Relaxed structures: Sr5AgZn4

Films of Sr5AgZn4 with (110) faces were cut to different thicknesses. Each has the bulk's composition, and bare surfaces. The in-plane lattice was held at the bulk's, and all atoms relaxed.

The (110) surface of Sr5AgZn4 (P4/mmm), 5.4 Å film, relaxed in r2SCAN:
20
Lattice="19.7782 0 0 0 5.4469 0 0 0 15.6857" pbc="T T F"
Sr 3.871 2.723 5.772
Sr 15.907 2.723 5.772
Sr 7.769 2.723 6.389
Sr 12.009 2.723 6.389
Sr 0 2.723 6.482
Zn 2.517 0 7.027
Ag 9.889 0 6.995
Zn 17.262 0 7.027
Zn 5.255 0 7.054
Zn 14.523 0 7.054
Zn 5.255 2.723 8.631
Zn 14.523 2.723 8.631
Zn 2.517 2.723 8.658
Ag 9.889 2.723 8.691
Zn 17.262 2.723 8.658
Sr 0 0 9.204
Sr 7.769 0 9.297
Sr 12.009 0 9.297
Sr 3.871 0 9.914
Sr 15.907 0 9.914

The (110) surface of Sr5AgZn4 (P4/mmm), 5.4 Å film, relaxed in PBEsol:
20
Lattice="19.4405 0 0 0 5.3714 0 0 0 15.6857" pbc="T T F"
Sr 3.808 2.686 5.786
Sr 15.633 2.686 5.786
Sr 7.649 2.686 6.399
Sr 11.792 2.686 6.399
Sr 0 2.686 6.488
Ag 9.72 0 6.993
Zn 2.453 0 7.055
Zn 5.197 0 7.083
Zn 14.244 0 7.083
Zn 16.987 0 7.055
Zn 2.453 2.686 8.631
Zn 5.197 2.686 8.603
Zn 14.244 2.686 8.603
Zn 16.987 2.686 8.631
Ag 9.72 2.686 8.692
Sr 0 0 9.197
Sr 7.649 0 9.286
Sr 11.792 0 9.286
Sr 3.808 0 9.9
Sr 15.633 0 9.9

The (110) surface of Sr5AgZn4 (P4/mmm), 8.1 Å film, relaxed in r2SCAN:
30
Lattice="19.7782 0 0 0 5.4469 0 0 0 18.3715" pbc="T T F"
Sr 3.956 2.723 6.431
Sr 7.886 2.723 6.431
Sr 11.893 2.723 6.431
Sr 15.822 2.723 6.431
Sr 0 2.723 6.475
Zn 1.988 0 6.706
Zn 5.916 0 6.676
Ag 9.889 0 6.689
Zn 13.862 0 6.676
Zn 17.79 0 6.706
Sr 0 0 9.186
Sr 3.967 0 9.186
Sr 7.895 0 9.186
Sr 11.883 0 9.186
Sr 15.811 0 9.186
Zn 1.997 2.723 9.186
Zn 5.938 2.723 9.186
Ag 9.889 2.723 9.186
Zn 13.841 2.723 9.186
Zn 17.781 2.723 9.186
Zn 1.988 0 11.665
Zn 5.916 0 11.696
Ag 9.889 0 11.682
Zn 13.862 0 11.696
Zn 17.79 0 11.665
Sr 0 2.723 11.897
Sr 3.956 2.723 11.94
Sr 7.886 2.723 11.94
Sr 11.893 2.723 11.94
Sr 15.822 2.723 11.94

The (110) surface of Sr5AgZn4 (P4/mmm), 8.1 Å film, relaxed in PBEsol:
30
Lattice="19.4405 0 0 0 5.3714 0 0 0 18.3715" pbc="T T F"
Sr 0 2.686 6.49
Sr 3.889 2.686 6.459
Sr 7.764 2.686 6.46
Sr 11.676 2.686 6.46
Sr 15.552 2.686 6.459
Zn 1.951 0 6.72
Zn 5.815 0 6.711
Ag 9.72 0 6.716
Zn 13.626 0 6.711
Zn 17.489 0 6.72
Sr 0 0 9.186
Sr 3.896 0 9.186
Sr 7.768 0 9.186
Sr 11.672 0 9.186
Sr 15.545 0 9.186
Zn 1.953 2.686 9.186
Zn 5.849 2.686 9.186
Ag 9.72 2.686 9.186
Zn 13.591 2.686 9.186
Zn 17.488 2.686 9.186
Zn 1.951 0 11.652
Zn 5.815 0 11.66
Ag 9.72 0 11.656
Zn 13.626 0 11.66
Zn 17.489 0 11.652
Sr 0 2.686 11.882
Sr 3.889 2.686 11.913
Sr 7.764 2.686 11.912
Sr 11.676 2.686 11.912
Sr 15.552 2.686 11.913

The (110) surface of Sr5AgZn4 (P4/mmm), 10.7 Å film, relaxed in r2SCAN:
40
Lattice="19.7782 0 0 0 5.4469 0 0 0 21.0572" pbc="T T F"
Sr 3.954 2.723 6.309
Sr 7.889 2.723 6.295
Sr 11.89 2.723 6.295
Sr 15.824 2.723 6.309
Sr 0 2.723 6.353
Zn 1.982 0 6.82
Zn 5.907 0 6.774
Ag 9.889 0 6.779
Zn 13.871 0 6.774
Zn 17.796 0 6.82
Ag 9.889 2.723 8.846
Zn 1.997 2.723 8.865
Zn 5.923 2.723 8.859
Zn 13.855 2.723 8.859
Zn 17.781 2.723 8.865
Sr 7.894 0 9.24
Sr 11.884 0 9.24
Sr 0 0 9.265
Sr 3.96 0 9.26
Sr 15.818 0 9.26
Sr 0 2.723 11.792
Sr 3.96 2.723 11.797
Sr 7.894 2.723 11.817
Sr 11.884 2.723 11.817
Sr 15.818 2.723 11.797
Zn 1.997 0 12.192
Zn 5.923 0 12.198
Ag 9.889 0 12.211
Zn 13.855 0 12.198
Zn 17.781 0 12.192
Zn 1.982 2.723 14.237
Zn 17.796 2.723 14.237
Zn 5.907 2.723 14.284
Ag 9.889 2.723 14.278
Zn 13.871 2.723 14.284
Sr 0 0 14.704
Sr 3.954 0 14.748
Sr 15.824 0 14.748
Sr 7.889 0 14.762
Sr 11.89 0 14.762

The (110) surface of Sr5AgZn4 (P4/mmm), 10.7 Å film, relaxed in PBEsol:
40
Lattice="19.4405 0 0 0 5.3714 0 0 0 21.0572" pbc="T T F"
Sr 7.77 2.686 6.335
Sr 11.671 2.686 6.335
Sr 0 2.686 6.408
Sr 3.885 2.686 6.368
Sr 15.556 2.686 6.368
Zn 5.816 0 6.848
Ag 9.72 0 6.827
Zn 13.625 0 6.848
Zn 1.948 0 6.87
Zn 17.493 0 6.87
Zn 1.961 2.686 8.911
Zn 5.83 2.686 8.876
Ag 9.72 2.686 8.861
Zn 13.61 2.686 8.876
Zn 17.48 2.686 8.911
Sr 0 0 9.291
Sr 3.89 0 9.287
Sr 7.778 0 9.267
Sr 11.662 0 9.267
Sr 15.55 0 9.287
Sr 0 2.686 11.766
Sr 3.89 2.686 11.77
Sr 7.778 2.686 11.79
Sr 11.662 2.686 11.79
Sr 15.55 2.686 11.77
Zn 1.961 0 12.147
Zn 17.48 0 12.147
Zn 5.83 0 12.181
Ag 9.72 0 12.196
Zn 13.61 0 12.181
Zn 1.948 2.686 14.187
Zn 5.816 2.686 14.21
Ag 9.72 2.686 14.23
Zn 13.625 2.686 14.21
Zn 17.493 2.686 14.187
Sr 0 0 14.649
Sr 3.885 0 14.689
Sr 7.77 0 14.722
Sr 11.671 0 14.722
Sr 15.556 0 14.689
